Relaxed structures: NaCrSe2

In NaCrSe2, every Na atom was replaced by K, Cu or Ag. Each began in the structure of NaCrSe2, and the atoms and the lattice relaxed within its symmetry.

KCrSe2 (R-3m), spin-polarized, relaxed in PBE (GPAW):
{"group": "R-3m", "cell": {"a": 3.856, "c": 22.196}, "sites": [["Cr", "3a", 0, 0, 0], ["K", "3b", 0, 0, 0.5], ["Se", "6c", 0, 0, 0.2739]]}

CuCrSe2 (R-3m), spin-polarized, relaxed in PBE (GPAW):
{"group": "R-3m", "cell": {"a": 3.685, "c": 18.227}, "sites": [["Cr", "3a", 0, 0, 0], ["Cu", "3b", 0, 0, 0.5], ["Se", "6c", 0, 0, 0.2531]]}

AgCrSe2 (R-3m), held on the lattice of NaCrSe2, spin-polarized, relaxed in PBE (GPAW):
{"group": "R-3m", "cell": {"a": 3.776, "c": 20.461}, "sites": [["Ag", "3b", 0, 0, 0.5], ["Cr", "3a", 0, 0, 0], ["Se", "6c", 0, 0, 0.2647]]}
